Relaxed structures from a DFT study of Cl on Se's site in MoSe2 (P63/mmc)

They can include metastable forms and reference structures, such as a clean host or a free molecule. Learned potentials proposed many of the starting structures, and made any amorphous part.

A periodic cell (ClMo18Se35, charge +1), relaxed in r2SCAN+rVV10:
54
Lattice="9.916 0 0 4.958 8.5875 0 0 0 13.0926" pbc="T T T"
Se 1.657 0.952 1.615
Se 4.961 0.953 1.617
Se 8.265 0.952 1.615
Se 3.309 3.816 1.616
Se 6.613 3.816 1.616
Se 9.919 3.817 1.615
Se 4.961 6.678 1.616
Se 8.267 6.678 1.617
Se 11.571 6.678 1.617
Mo 3.303 1.902 3.272
Mo 6.609 1.902 3.273
Mo 9.914 1.902 3.268
Mo 4.956 4.764 3.274
Mo 8.261 4.764 3.273
Mo 11.566 4.764 3.273
Mo 6.608 7.627 3.272
Mo 9.914 7.627 3.274
Mo 13.219 7.627 3.273
Se 1.655 0.954 4.926
Se 4.962 0.953 4.928
Se 8.268 0.954 4.926
Se 3.308 3.814 4.928
Se 6.615 3.814 4.929
Se 9.919 3.813 4.926
Se 4.962 6.678 4.929
Se 8.266 6.677 4.929
Se 11.572 6.677 4.929
Se 8.265 4.765 8.146
Se 6.609 7.633 8.147
Se 9.915 7.631 8.139
Se 3.301 1.905 8.154
Se 6.611 1.905 8.154
Se 4.958 4.768 8.166
Se 11.566 4.764 8.152
Se 13.221 7.63 8.152
Cl 9.914 1.902 8.281
Mo 1.657 0.953 9.815
Mo 4.961 0.954 9.802
Mo 8.264 0.951 9.814
Mo 3.297 3.811 9.819
Mo 6.63 3.812 9.817
Mo 9.919 3.817 9.813
Mo 4.965 6.696 9.817
Mo 8.27 6.68 9.801
Mo 11.571 6.679 9.8
Se 3.3 1.893 11.474
Se 6.612 1.892 11.471
Se 9.912 1.901 11.481
Se 4.96 4.769 11.469
Se 8.277 4.773 11.473
Se 11.554 4.768 11.473
Se 6.624 7.636 11.473
Se 9.916 7.628 11.464
Se 13.21 7.636 11.471

A periodic cell (ClMo18Se35, charge -1, atomic moments summing to 1.8 μB), relaxed in r2SCAN+rVV10:
54
Lattice="9.916 0 0 4.958 8.5875 0 0 0 13.0926" pbc="T T T"
Se 1.656 0.951 1.611
Se 4.961 0.951 1.615
Se 8.265 0.953 1.607
Se 3.304 3.814 1.613
Se 6.614 3.814 1.616
Se 9.92 3.817 1.615
Se 4.96 6.678 1.619
Se 8.265 6.678 1.616
Se 11.572 6.677 1.614
Mo 3.302 1.905 3.273
Mo 6.616 1.901 3.274
Mo 9.913 1.9 3.27
Mo 4.953 4.759 3.274
Mo 8.264 4.766 3.275
Mo 11.57 4.766 3.276
Mo 6.61 7.631 3.275
Mo 9.916 7.626 3.275
Mo 13.219 7.637 3.273
Se 1.654 0.954 4.933
Se 4.96 0.953 4.933
Se 8.268 0.955 4.938
Se 3.304 3.812 4.935
Se 6.615 3.812 4.931
Se 9.919 3.811 4.935
Se 4.959 6.677 4.931
Se 8.265 6.677 4.933
Se 11.573 6.678 4.935
Se 8.247 4.771 8.133
Se 6.607 7.612 8.129
Se 3.297 1.902 8.168
Se 6.617 1.902 8.15
Cl 9.92 1.899 8.191
Se 4.965 4.774 8.156
Se 11.562 4.763 8.167
Se 9.91 7.624 8.154
Se 13.223 7.638 8.153
Mo 1.694 0.875 9.834
Mo 8.241 0.943 9.822
Mo 4.966 0.95 9.802
Mo 3.328 3.829 9.809
Mo 6.619 3.817 9.811
Mo 9.879 3.889 9.838
Mo 4.972 6.689 9.814
Mo 8.248 6.671 9.807
Mo 11.573 6.681 9.804
Se 3.311 1.906 11.465
Se 6.612 1.898 11.473
Se 9.934 1.915 11.451
Se 4.965 4.772 11.472
Se 8.246 4.785 11.489
Se 11.574 4.771 11.467
Se 6.621 7.609 11.495
Se 9.914 7.627 11.462
Se 13.216 7.638 11.474

A periodic cell (ClMo18Se35, atomic moments summing to 0.9 μB), relaxed in r2SCAN+rVV10:
54
Lattice="9.916 0 0 4.958 8.5875 0 0 0 13.0926" pbc="T T T"
Se 1.656 0.95 1.613
Se 4.96 0.951 1.615
Se 8.265 0.951 1.613
Se 3.307 3.815 1.615
Se 6.613 3.815 1.615
Se 9.919 3.816 1.615
Se 4.961 6.676 1.617
Se 8.267 6.676 1.617
Se 11.572 6.677 1.615
Mo 3.302 1.901 3.273
Mo 6.611 1.903 3.273
Mo 9.916 1.901 3.269
Mo 4.957 4.762 3.273
Mo 8.262 4.764 3.274
Mo 11.568 4.766 3.274
Mo 6.61 7.628 3.274
Mo 9.917 7.627 3.273
Mo 13.22 7.628 3.273
Se 1.654 0.953 4.931
Se 4.961 0.952 4.93
Se 8.268 0.954 4.93
Se 3.307 3.812 4.931
Se 6.614 3.812 4.93
Se 9.92 3.81 4.931
Se 4.96 6.676 4.931
Se 8.267 6.676 4.93
Se 11.573 6.678 4.931
Se 8.253 4.767 8.138
Se 6.6 7.611 8.132
Se 9.905 7.635 8.149
Se 3.278 1.897 8.184
Se 6.612 1.903 8.156
Cl 9.896 1.94 8.212
Se 4.964 4.763 8.157
Se 11.571 4.779 8.153
Se 13.229 7.639 8.157
Mo 4.96 0.956 9.808
Mo 8.269 0.961 9.809
Mo 3.308 3.843 9.813
Mo 6.626 3.81 9.814
Mo 9.907 3.862 9.817
Mo 4.969 6.677 9.814
Mo 8.252 6.669 9.805
Mo 11.567 6.689 9.799
Mo 1.672 0.867 9.853
Se 3.301 1.911 11.469
Se 6.621 1.891 11.47
Se 9.939 1.913 11.461
Se 4.965 4.763 11.475
Se 8.27 4.771 11.477
Se 11.567 4.783 11.468
Se 6.622 7.596 11.501
Se 9.912 7.631 11.463
Se 13.216 7.642 11.461

A periodic cell (ClMo38Se75, charge +1), relaxed in r2SCAN+rVV10:
114
Lattice="-11.5687 -8.5875 0 -13.2214 5.725 0 -6.6107 0 -13.0926" pbc="T T T"
Se -16.526 -7.634 -11.482
Se -24.791 -4.771 -11.48
Se -21.485 -4.771 -11.48
Se -18.179 -4.77 -11.482
Se -14.874 -4.771 -11.48
Se -26.444 -1.908 -11.481
Se -23.138 -1.909 -11.481
Se -19.832 -1.909 -11.481
Se -16.527 -1.909 -11.48
Se -13.222 -1.909 -11.48
Se -9.917 -1.909 -11.48
Se -24.791 0.954 -11.481
Se -21.485 0.954 -11.481
Se -18.18 0.954 -11.481
Se -14.875 0.954 -11.48
Se -11.569 0.954 -11.48
Se -8.265 0.953 -11.482
Se -19.833 3.816 -11.48
Se -16.528 3.816 -11.48
Mo -18.179 -6.679 -9.826
Mo -14.875 -6.679 -9.821
Mo -26.443 -3.816 -9.821
Mo -23.138 -3.816 -9.821
Mo -19.832 -3.817 -9.821
Mo -16.527 -3.817 -9.82
Mo -13.221 -3.817 -9.821
Mo -24.79 -0.954 -9.821
Mo -21.485 -0.954 -9.821
Mo -18.179 -0.954 -9.821
Mo -14.874 -0.954 -9.821
Mo -11.569 -0.954 -9.821
Mo -8.263 -0.953 -9.821
Mo -23.137 1.909 -9.821
Mo -19.832 1.909 -9.821
Mo -16.527 1.908 -9.821
Mo -13.221 1.909 -9.821
Mo -9.915 1.909 -9.821
Mo -18.18 4.772 -9.821
Se -16.53 -7.632 -8.162
Se -21.485 -4.771 -8.162
Se -18.18 -4.774 -8.162
Se -14.874 -4.771 -8.162
Se -11.569 -4.771 -8.162
Se -26.443 -1.908 -8.162
Se -23.138 -1.908 -8.162
Se -19.832 -1.909 -8.162
Se -16.527 -1.909 -8.162
Se -13.221 -1.909 -8.162
Se -9.916 -1.908 -8.162
Se -21.485 0.954 -8.162
Se -18.18 0.954 -8.162
Se -14.874 0.954 -8.162
Se -11.569 0.954 -8.162
Se -8.261 0.956 -8.162
Se -19.833 3.817 -8.162
Se -16.528 3.817 -8.162
Se -13.222 3.817 -8.162
Se -14.877 -6.685 -4.94
Se -11.565 -6.684 -4.94
Se -23.126 -3.823 -4.938
Se -19.827 -3.817 -4.94
Se -16.534 -3.818 -4.941
Se -13.235 -3.825 -4.937
Se -9.924 -3.819 -4.94
Se -14.879 -0.953 -4.943
Se -11.579 -0.961 -4.944
Se -21.485 -0.948 -4.941
Se -18.182 -0.943 -4.945
Se -8.269 -0.95 -4.941
Se -4.957 -0.948 -4.94
Se -19.835 1.923 -4.938
Se -16.526 1.911 -4.943
Se -13.222 1.905 -4.943
Se -9.914 1.903 -4.941
Se -14.865 4.766 -4.944
Cl -18.181 -6.681 -4.835
Mo -13.222 -7.638 -3.284
Mo -21.467 -4.782 -3.275
Mo -18.181 -4.773 -3.274
Mo -14.895 -4.783 -3.274
Mo -11.577 -4.776 -3.28
Mo -8.266 -4.764 -3.281
Mo -23.132 -1.913 -3.28
Mo -19.831 -1.907 -3.285
Mo -16.534 -1.909 -3.285
Mo -13.232 -1.914 -3.281
Mo -9.921 -1.907 -3.284
Mo -6.613 -1.886 -3.275
Mo -11.568 0.949 -3.285
Mo -18.182 0.964 -3.281
Mo -14.876 0.954 -3.282
Mo -8.263 0.955 -3.275
Mo -4.96 0.955 -3.273
Mo -16.526 3.821 -3.285
Mo -13.214 3.811 -3.281
Se -14.875 -6.692 -1.615
Se -11.568 -6.685 -1.62
Se -23.129 -3.821 -1.62
Se -19.821 -3.811 -1.616
Se -16.541 -3.812 -1.615
Se -13.231 -3.822 -1.62
Se -9.923 -3.815 -1.621
Se -6.613 -3.806 -1.621
Se -14.882 -0.954 -1.62
Se -11.577 -0.959 -1.621
Se -21.482 -0.95 -1.621
Se -18.182 -0.946 -1.621
Se -8.275 -0.946 -1.616
Se -4.949 -0.945 -1.616
Se -16.526 1.914 -1.62
Se -13.22 1.903 -1.62
Se -9.915 1.895 -1.616
Se -6.612 1.908 -1.61
Se -14.868 4.767 -1.621

A periodic cell (ClMo38Se75, charge -1, atomic moments summing to 1.8 μB), relaxed in r2SCAN+rVV10:
114
Lattice="-11.5687 -8.5875 0 -13.2214 5.725 0 -6.6107 0 -13.0926" pbc="T T T"
Se -16.526 -7.634 -11.479
Se -24.791 -4.771 -11.48
Se -21.485 -4.772 -11.479
Se -18.18 -4.77 -11.48
Se -14.876 -4.77 -11.477
Se -26.444 -1.907 -11.478
Se -23.139 -1.908 -11.479
Se -19.833 -1.91 -11.478
Se -16.527 -1.909 -11.478
Se -13.222 -1.908 -11.477
Se -9.916 -1.908 -11.478
Se -24.791 0.955 -11.478
Se -21.485 0.954 -11.479
Se -18.179 0.953 -11.479
Se -14.874 0.954 -11.481
Se -11.569 0.956 -11.48
Se -8.265 0.954 -11.483
Se -19.834 3.817 -11.479
Se -16.528 3.817 -11.478
Mo -18.182 -6.679 -9.821
Mo -14.876 -6.677 -9.815
Mo -26.443 -3.817 -9.817
Mo -23.138 -3.816 -9.818
Mo -19.831 -3.817 -9.816
Mo -16.528 -3.816 -9.816
Mo -13.222 -3.816 -9.816
Mo -24.791 -0.952 -9.817
Mo -21.485 -0.954 -9.818
Mo -18.18 -0.954 -9.817
Mo -14.875 -0.952 -9.816
Mo -11.57 -0.951 -9.817
Mo -8.263 -0.95 -9.817
Mo -23.137 1.909 -9.817
Mo -19.832 1.91 -9.818
Mo -16.526 1.91 -9.818
Mo -13.222 1.909 -9.817
Mo -9.914 1.908 -9.817
Mo -18.18 4.771 -9.816
Se -16.531 -7.632 -8.154
Se -21.486 -4.772 -8.156
Se -18.181 -4.775 -8.153
Se -14.876 -4.771 -8.153
Se -11.569 -4.77 -8.155
Se -26.445 -1.909 -8.155
Se -23.138 -1.909 -8.157
Se -19.833 -1.909 -8.155
Se -16.528 -1.909 -8.154
Se -13.222 -1.907 -8.155
Se -9.917 -1.907 -8.156
Se -21.485 0.954 -8.157
Se -18.18 0.954 -8.156
Se -14.875 0.954 -8.155
Se -11.569 0.955 -8.154
Se -8.262 0.956 -8.153
Se -19.834 3.818 -8.155
Se -16.528 3.817 -8.156
Se -13.222 3.816 -8.155
Se -19.847 -3.809 -4.96
Se -4.959 -0.973 -4.962
Cl -18.18 -6.685 -4.924
Se -14.884 -6.685 -4.931
Se -11.575 -6.678 -4.942
Se -23.14 -3.82 -4.937
Se -16.537 -3.818 -4.934
Se -13.22 -3.815 -4.946
Se -9.917 -3.815 -4.943
Se -21.492 -0.954 -4.942
Se -18.184 -0.957 -4.943
Se -14.876 -0.958 -4.944
Se -11.568 -0.953 -4.945
Se -8.262 -0.95 -4.947
Se -19.834 1.911 -4.936
Se -16.529 1.9 -4.94
Se -13.221 1.907 -4.943
Se -9.909 1.908 -4.945
Se -14.879 4.769 -4.942
Mo -13.228 -7.634 -3.283
Mo -21.479 -4.769 -3.281
Mo -14.867 -4.763 -3.283
Mo -11.57 -4.766 -3.282
Mo -8.267 -4.773 -3.282
Mo -18.219 -4.702 -3.255
Mo -23.147 -1.907 -3.282
Mo -19.843 -1.915 -3.284
Mo -16.531 -1.91 -3.283
Mo -13.218 -1.911 -3.284
Mo -9.915 -1.905 -3.286
Mo -6.605 -1.899 -3.281
Mo -18.183 0.946 -3.281
Mo -14.871 0.947 -3.283
Mo -8.284 0.935 -3.272
Mo -4.93 0.884 -3.262
Mo -11.562 0.955 -3.286
Mo -16.537 3.811 -3.285
Mo -13.227 3.813 -3.282
Se -14.877 -6.678 -1.62
Se -11.576 -6.678 -1.621
Se -23.143 -3.818 -1.625
Se -19.852 -3.797 -1.596
Se -16.525 -3.811 -1.615
Se -13.219 -3.813 -1.619
Se -9.918 -3.812 -1.623
Se -6.613 -3.816 -1.626
Se -21.492 -0.954 -1.622
Se -18.185 -0.959 -1.62
Se -14.875 -0.957 -1.622
Se -11.568 -0.952 -1.624
Se -4.949 -0.975 -1.598
Se -8.269 -0.949 -1.615
Se -16.526 1.902 -1.625
Se -13.219 1.905 -1.624
Se -9.913 1.905 -1.617
Se -6.599 1.921 -1.638
Se -14.88 4.769 -1.624

A periodic cell (ClMo38Se75, atomic moments summing to 0.9 μB), relaxed in r2SCAN+rVV10:
114
Lattice="-11.5687 -8.5875 0 -13.2214 5.725 0 -6.6107 0 -13.0926" pbc="T T T"
Se -16.527 -7.635 -11.481
Se -24.791 -4.771 -11.479
Se -21.486 -4.771 -11.48
Se -18.18 -4.771 -11.482
Se -14.875 -4.772 -11.479
Se -26.444 -1.909 -11.479
Se -23.139 -1.908 -11.479
Se -19.833 -1.909 -11.48
Se -16.527 -1.91 -11.479
Se -13.223 -1.91 -11.479
Se -9.916 -1.91 -11.48
Se -24.791 0.953 -11.479
Se -21.486 0.953 -11.48
Se -18.18 0.953 -11.48
Se -14.874 0.954 -11.48
Se -11.569 0.953 -11.481
Se -8.265 0.953 -11.483
Se -19.833 3.816 -11.48
Se -16.528 3.816 -11.479
Mo -18.18 -6.68 -9.824
Mo -14.876 -6.68 -9.818
Mo -26.444 -3.817 -9.819
Mo -23.138 -3.816 -9.819
Mo -19.832 -3.818 -9.82
Mo -16.528 -3.818 -9.819
Mo -13.222 -3.817 -9.818
Mo -24.791 -0.954 -9.818
Mo -21.485 -0.955 -9.819
Mo -18.18 -0.954 -9.82
Mo -14.874 -0.954 -9.819
Mo -11.569 -0.954 -9.82
Mo -8.264 -0.953 -9.82
Mo -23.138 1.908 -9.819
Mo -19.833 1.908 -9.82
Mo -16.527 1.909 -9.82
Mo -13.221 1.908 -9.819
Mo -9.916 1.908 -9.82
Mo -18.18 4.771 -9.819
Se -16.531 -7.633 -8.159
Se -21.485 -4.772 -8.16
Se -18.18 -4.775 -8.16
Se -14.875 -4.772 -8.158
Se -11.569 -4.772 -8.158
Se -26.444 -1.909 -8.157
Se -23.139 -1.909 -8.159
Se -19.833 -1.91 -8.16
Se -16.528 -1.909 -8.159
Se -13.221 -1.909 -8.159
Se -9.916 -1.908 -8.16
Se -21.485 0.953 -8.16
Se -18.18 0.953 -8.16
Se -14.875 0.954 -8.159
Se -11.569 0.953 -8.159
Se -8.262 0.955 -8.16
Se -19.834 3.816 -8.16
Se -16.528 3.816 -8.159
Se -13.222 3.816 -8.159
Se -19.842 -3.811 -4.954
Se -4.965 -0.972 -4.959
Se -14.9 -6.693 -4.91
Se -11.575 -6.681 -4.938
Cl -18.211 -6.649 -4.898
Se -23.136 -3.82 -4.936
Se -16.533 -3.807 -4.941
Se -13.226 -3.818 -4.943
Se -9.921 -3.817 -4.941
Se -21.492 -0.952 -4.943
Se -14.875 -0.953 -4.944
Se -11.573 -0.953 -4.946
Se -18.187 -0.947 -4.947
Se -8.262 -0.95 -4.941
Se -19.838 1.912 -4.939
Se -16.527 1.905 -4.941
Se -13.223 1.91 -4.944
Se -9.915 1.909 -4.945
Se -14.877 4.771 -4.936
Mo -13.224 -7.634 -3.274
Mo -21.472 -4.776 -3.279
Mo -11.575 -4.77 -3.279
Mo -8.268 -4.771 -3.281
Mo -18.199 -4.733 -3.277
Mo -14.885 -4.748 -3.279
Mo -23.139 -1.907 -3.279
Mo -19.839 -1.911 -3.286
Mo -16.536 -1.904 -3.287
Mo -13.221 -1.912 -3.284
Mo -9.919 -1.903 -3.287
Mo -6.611 -1.902 -3.278
Mo -14.872 0.95 -3.282
Mo -18.185 0.955 -3.282
Mo -11.566 0.956 -3.287
Mo -8.266 0.959 -3.286
Mo -16.538 3.81 -3.282
Mo -13.223 3.811 -3.279
Mo -4.949 0.872 -3.238
Se -14.879 -6.674 -1.616
Se -11.572 -6.679 -1.617
Se -23.136 -3.819 -1.622
Se -19.83 -3.807 -1.61
Se -16.537 -3.804 -1.621
Se -13.225 -3.814 -1.617
Se -9.919 -3.811 -1.622
Se -6.616 -3.817 -1.622
Se -21.488 -0.953 -1.62
Se -18.186 -0.951 -1.623
Se -14.878 -0.956 -1.624
Se -11.571 -0.952 -1.624
Se -4.949 -0.987 -1.587
Se -8.269 -0.941 -1.625
Se -16.525 1.902 -1.623
Se -13.22 1.905 -1.62
Se -9.906 1.9 -1.621
Se -6.593 1.915 -1.629
Se -14.877 4.768 -1.62

A periodic cell (ClMo18Se35, charge +1), relaxed in HSE06:
54
Lattice="9.916 0 0 4.958 8.5875 0 0 0 13.0926" pbc="T T T"
Se 1.656 0.951 1.636
Se 4.96 0.952 1.639
Se 8.263 0.951 1.637
Se 3.308 3.815 1.638
Se 6.612 3.815 1.638
Se 9.918 3.816 1.636
Se 4.959 6.677 1.638
Se 8.266 6.677 1.639
Se 11.57 6.677 1.639
Mo 3.303 1.902 3.272
Mo 6.609 1.902 3.273
Mo 9.914 1.902 3.268
Mo 4.956 4.764 3.274
Mo 8.261 4.764 3.273
Mo 11.567 4.764 3.273
Mo 6.608 7.627 3.272
Mo 9.914 7.627 3.274
Mo 13.219 7.627 3.273
Se 1.653 0.953 4.904
Se 4.96 0.952 4.907
Se 8.267 0.953 4.905
Se 3.307 3.813 4.907
Se 6.614 3.813 4.907
Se 9.918 3.812 4.905
Se 4.96 6.677 4.907
Se 8.264 6.676 4.907
Se 11.571 6.676 4.907
Se 3.302 1.905 8.175
Se 6.612 1.905 8.175
Se 4.959 4.769 8.187
Se 8.266 4.766 8.168
Se 11.567 4.765 8.173
Se 6.611 7.633 8.168
Se 9.916 7.632 8.16
Se 13.223 7.631 8.173
Cl 9.915 1.903 8.303
Mo 1.656 0.953 9.815
Mo 4.96 0.954 9.802
Mo 8.263 0.951 9.814
Mo 3.297 3.811 9.819
Mo 6.63 3.811 9.817
Mo 9.918 3.817 9.813
Mo 4.964 6.696 9.817
Mo 8.27 6.68 9.801
Mo 11.571 6.678 9.8
Se 6.614 1.893 11.45
Se 4.962 4.77 11.448
Se 9.917 7.63 11.443
Se 13.211 7.637 11.45
Se 3.301 1.894 11.452
Se 9.914 1.903 11.459
Se 8.278 4.774 11.451
Se 11.556 4.769 11.451
Se 6.625 7.637 11.451

A periodic cell (ClMo18Se35, net moment 1 μB), relaxed in HSE06:
54
Lattice="9.916 0 0 4.958 8.5875 0 0 0 13.0926" pbc="T T T"
Se 1.656 0.95 1.635
Se 4.96 0.951 1.637
Se 8.265 0.95 1.635
Se 3.306 3.814 1.638
Se 6.612 3.814 1.638
Se 9.919 3.815 1.637
Se 4.96 6.676 1.639
Se 8.267 6.676 1.639
Se 11.571 6.677 1.637
Mo 3.302 1.901 3.273
Mo 6.609 1.901 3.273
Mo 9.915 1.901 3.269
Mo 4.955 4.762 3.274
Mo 8.261 4.763 3.274
Mo 11.567 4.765 3.274
Mo 6.609 7.626 3.274
Mo 9.915 7.626 3.274
Mo 13.219 7.627 3.273
Se 1.653 0.952 4.907
Se 4.96 0.952 4.909
Se 8.268 0.952 4.907
Se 3.307 3.812 4.909
Se 6.613 3.812 4.909
Se 9.919 3.811 4.907
Se 4.96 6.675 4.909
Se 8.266 6.676 4.909
Se 11.572 6.677 4.909
Se 3.287 1.897 8.207
Se 6.614 1.904 8.181
Cl 9.904 1.94 8.241
Se 4.963 4.763 8.176
Se 8.249 4.771 8.16
Se 11.571 4.783 8.178
Se 6.599 7.601 8.151
Se 9.902 7.636 8.173
Se 13.228 7.637 8.18
Mo 1.679 0.853 9.846
Mo 4.967 0.956 9.81
Mo 8.275 0.959 9.807
Mo 3.311 3.848 9.813
Mo 6.624 3.812 9.815
Mo 9.898 3.875 9.819
Mo 4.966 6.676 9.813
Mo 8.249 6.671 9.805
Mo 11.566 6.692 9.801
Se 3.305 1.915 11.444
Se 6.627 1.892 11.446
Se 9.949 1.915 11.435
Se 11.569 4.786 11.446
Se 9.908 7.632 11.441
Se 13.216 7.644 11.438
Se 4.963 4.764 11.454
Se 8.265 4.776 11.46
Se 6.619 7.589 11.481

A periodic cell (ClMo18Se35, charge -1, net moment 2 μB), relaxed in HSE06:
54
Lattice="9.916 0 0 4.958 8.5875 0 0 0 13.0926" pbc="T T T"
Se 1.655 0.95 1.634
Se 4.96 0.951 1.637
Se 8.265 0.951 1.633
Se 3.305 3.815 1.636
Se 6.613 3.814 1.638
Se 9.918 3.816 1.636
Se 4.959 6.677 1.639
Se 8.266 6.677 1.637
Se 11.571 6.677 1.637
Mo 3.302 1.903 3.273
Mo 6.611 1.901 3.273
Mo 9.913 1.9 3.269
Mo 4.954 4.762 3.275
Mo 8.261 4.765 3.275
Mo 11.567 4.765 3.275
Mo 6.61 7.627 3.274
Mo 9.914 7.626 3.275
Mo 13.218 7.63 3.274
Se 1.653 0.953 4.908
Se 4.96 0.952 4.911
Se 8.268 0.954 4.91
Se 3.305 3.812 4.912
Se 6.613 3.812 4.91
Se 9.918 3.811 4.909
Se 4.959 6.677 4.91
Se 8.265 6.677 4.912
Se 11.572 6.678 4.912
Se 3.301 1.902 8.192
Se 6.616 1.906 8.18
Cl 9.922 1.903 8.214
Se 4.962 4.771 8.169
Se 8.242 4.776 8.159
Se 11.568 4.768 8.188
Se 6.607 7.605 8.156
Se 9.913 7.626 8.183
Se 13.227 7.633 8.179
Mo 1.704 0.871 9.834
Mo 8.234 0.933 9.827
Mo 4.967 0.955 9.805
Mo 3.334 3.833 9.807
Mo 6.607 3.831 9.809
Mo 9.882 3.907 9.837
Mo 4.973 6.668 9.811
Mo 8.251 6.672 9.808
Mo 11.578 6.683 9.806
Se 3.312 1.91 11.441
Se 6.611 1.907 11.448
Se 9.934 1.919 11.426
Se 11.582 4.774 11.445
Se 9.915 7.628 11.436
Se 4.961 4.769 11.454
Se 8.238 4.786 11.466
Se 6.616 7.601 11.469
Se 13.223 7.63 11.451

A periodic cell (ClMo18Se35, net moment 1 μB), relaxed in HSE06:
54
Lattice="9.916 0 0 4.958 8.5875 0 0 0 13.0926" pbc="T T T"
Se 1.656 0.952 1.637
Se 4.961 0.951 1.639
Se 8.265 0.951 1.637
Se 3.307 3.814 1.639
Se 6.613 3.814 1.639
Se 9.918 3.816 1.637
Se 4.96 6.677 1.639
Se 8.266 6.678 1.639
Se 11.57 6.677 1.64
Mo 3.304 1.902 3.274
Mo 6.609 1.901 3.274
Mo 9.914 1.902 3.27
Mo 4.956 4.764 3.275
Mo 8.261 4.764 3.274
Mo 11.566 4.764 3.275
Mo 6.609 7.627 3.274
Mo 9.914 7.627 3.276
Mo 13.22 7.627 3.274
Se 1.653 0.953 4.907
Se 4.961 0.952 4.911
Se 8.268 0.953 4.908
Se 3.308 3.814 4.91
Se 6.614 3.813 4.91
Se 9.918 3.812 4.908
Se 4.961 6.676 4.909
Se 8.265 6.677 4.91
Se 11.572 6.676 4.911
Se 3.307 1.901 8.179
Se 6.618 1.901 8.19
Cl 9.909 1.887 8.239
Se 4.956 4.775 8.178
Se 8.266 4.772 8.182
Se 11.578 4.759 8.171
Se 6.606 7.63 8.172
Se 9.923 7.622 8.171
Se 13.224 7.609 8.154
Mo 4.963 0.947 9.802
Mo 8.247 0.881 9.823
Mo 1.657 0.95 9.807
Mo 3.316 3.81 9.812
Mo 6.606 3.83 9.813
Mo 9.94 3.88 9.841
Mo 4.958 6.691 9.813
Mo 8.268 6.685 9.807
Mo 11.586 6.67 9.804
Se 3.3 1.89 11.441
Se 6.611 1.902 11.44
Se 9.894 1.919 11.437
Se 6.617 7.645 11.443
Se 9.921 7.625 11.44
Se 4.957 4.774 11.451
Se 8.25 4.784 11.455
Se 11.58 4.774 11.465
Se 13.212 7.614 11.472

A periodic cell (ClMo18Se35, charge +1), relaxed in DD-RSH-CAM:
54
Lattice="9.916 0 0 4.958 8.5875 0 0 0 13.0926" pbc="T T T"
Se 1.656 0.951 1.635
Se 4.96 0.952 1.638
Se 8.264 0.951 1.636
Se 3.308 3.815 1.637
Se 6.612 3.815 1.637
Se 9.918 3.816 1.636
Se 4.96 6.677 1.637
Se 8.266 6.677 1.638
Se 11.57 6.677 1.638
Mo 3.303 1.902 3.272
Mo 6.609 1.902 3.273
Mo 9.914 1.902 3.268
Mo 4.956 4.764 3.274
Mo 8.261 4.764 3.273
Mo 11.566 4.764 3.273
Mo 6.608 7.627 3.272
Mo 9.914 7.627 3.274
Mo 13.219 7.627 3.273
Se 1.653 0.953 4.905
Se 4.96 0.952 4.908
Se 8.267 0.953 4.905
Se 3.307 3.813 4.908
Se 6.614 3.814 4.908
Se 9.918 3.812 4.906
Se 4.961 6.677 4.908
Se 8.265 6.676 4.908
Se 11.571 6.676 4.908
Se 3.302 1.905 8.175
Se 6.612 1.905 8.175
Se 4.959 4.768 8.187
Se 8.266 4.766 8.167
Se 11.567 4.765 8.172
Se 6.611 7.633 8.168
Se 9.916 7.632 8.159
Se 13.222 7.631 8.173
Cl 9.915 1.903 8.302
Mo 1.657 0.953 9.815
Mo 4.961 0.954 9.802
Mo 8.263 0.951 9.814
Mo 3.297 3.811 9.819
Mo 6.63 3.811 9.817
Mo 9.919 3.817 9.813
Mo 4.965 6.696 9.817
Mo 8.27 6.68 9.801
Mo 11.571 6.679 9.8
Se 4.962 4.769 11.448
Se 9.917 7.63 11.444
Se 3.301 1.894 11.453
Se 6.613 1.893 11.45
Se 9.913 1.903 11.46
Se 8.278 4.774 11.452
Se 11.555 4.769 11.452
Se 6.625 7.637 11.452
Se 13.211 7.636 11.45

A periodic cell (ClMo18Se35, net moment 1 μB), relaxed in DD-RSH-CAM:
54
Lattice="9.916 0 0 4.958 8.5875 0 0 0 13.0926" pbc="T T T"
Se 1.656 0.95 1.634
Se 4.96 0.951 1.636
Se 8.265 0.951 1.635
Se 3.306 3.814 1.637
Se 6.612 3.814 1.637
Se 9.919 3.815 1.636
Se 4.96 6.676 1.638
Se 8.267 6.676 1.638
Se 11.571 6.677 1.637
Mo 3.302 1.901 3.273
Mo 6.609 1.901 3.273
Mo 9.915 1.901 3.269
Mo 4.955 4.762 3.274
Mo 8.261 4.763 3.274
Mo 11.567 4.765 3.274
Mo 6.609 7.626 3.274
Mo 9.915 7.626 3.274
Mo 13.219 7.627 3.273
Se 1.654 0.952 4.908
Se 4.96 0.952 4.909
Se 8.268 0.953 4.907
Se 3.307 3.812 4.91
Se 6.613 3.812 4.91
Se 9.919 3.811 4.908
Se 4.96 6.676 4.91
Se 8.266 6.676 4.909
Se 11.572 6.677 4.91
Se 6.599 7.6 8.149
Se 3.288 1.896 8.205
Se 6.615 1.904 8.18
Cl 9.906 1.939 8.246
Se 4.962 4.763 8.174
Se 8.247 4.772 8.158
Se 11.57 4.781 8.178
Se 9.902 7.635 8.171
Se 13.227 7.637 8.179
Mo 1.679 0.854 9.845
Mo 4.968 0.955 9.809
Mo 8.276 0.959 9.808
Mo 3.314 3.846 9.813
Mo 6.623 3.813 9.814
Mo 9.894 3.875 9.819
Mo 4.966 6.676 9.812
Mo 8.249 6.671 9.804
Mo 11.565 6.691 9.801
Se 3.307 1.914 11.446
Se 6.627 1.892 11.446
Se 9.949 1.916 11.438
Se 11.569 4.785 11.446
Se 9.908 7.631 11.441
Se 13.215 7.644 11.438
Se 4.963 4.765 11.455
Se 8.264 4.777 11.461
Se 6.619 7.59 11.482
